Relaxed structures: WC

Biaxial strain was applied to WC in the (0001) plane. Positive strain is tensile. The atoms and the rest of the lattice relaxed, so that the only stress is the imposed one.

WC (P-6m2), -1.5% biaxial strain in the (0001) plane, relaxed in PBEsol (VASP):
{"group": "P-6m2", "cell": {"a": 2.858, "c": 2.847}, "sites": [["C", "1f", "2/3", "1/3", 0.5], ["W", "1a", 0, 0, 0]]}

WC (P-6m2), -3% biaxial strain in the (0001) plane, relaxed in PBEsol (VASP):
{"group": "P-6m2", "cell": {"a": 2.814, "c": 2.865}, "sites": [["C", "1f", "2/3", "1/3", 0.5], ["W", "1a", 0, 0, 0]]}

WC (P-6m2), -4.5% biaxial strain in the (0001) plane, relaxed in PBEsol (VASP):
{"group": "P-6m2", "cell": {"a": 2.771, "c": 2.885}, "sites": [["C", "1f", "2/3", "1/3", 0.5], ["W", "1a", 0, 0, 0]]}

WC (P-6m2), -4.5% biaxial strain in the (0001) plane, other dimensions held, relaxed in PBEsol (VASP):
{"group": "P-6m2", "cell": {"a": 2.771, "c": 2.831}, "sites": [["C", "1f", "2/3", "1/3", 0.5], ["W", "1a", 0, 0, 0]]}
